Relaxed structures: HfZrO4

In HfZrO4, one Zr atom in 4 was replaced by Sb or Bi. All runs used one cell of 24 atoms, in which the atoms and the lattice relaxed.

Sb substituting for Zr in HfZrO4 (P-4m2), 1 in 4, spin-polarized, relaxed in PBE (VASP):
{"group": "I-4m2", "cell": {"a": 7.234, "c": 10.572}, "sites": [["Hf", "8h", 0.2496, 0.2504, 0.75], ["O", "8i", 0, 0.248, 0.4031], ["O", "8i", 0, 0.2511, 0.8997], ["O", "8i", 0, 0.2512, 0.6546], ["O", "8i", 0, 0.2583, 0.1557], ["Sb", "2a", 0, 0, 0], ["Zr", "2b", 0, 0, 0.5], ["Zr", "4f", 0, 0.5, 0.0035]]}

Bi substituting for Zr in HfZrO4 (P-4m2), 1 in 4, spin-polarized, relaxed in PBE (VASP):
{"group": "I-4m2", "cell": {"a": 7.272, "c": 10.655}, "sites": [["Bi", "2a", 0, 0, 0], ["Hf", "8h", 0.2484, 0.2516, 0.75], ["O", "8i", 0, 0.2394, 0.6558], ["O", "8i", 0, 0.2512, 0.4051], ["O", "8i", 0, 0.2558, 0.1574], ["O", "8i", 0, 0.2636, 0.8951], ["Zr", "2b", 0, 0, 0.5], ["Zr", "4f", 0, 0.5, 0.0053]]}
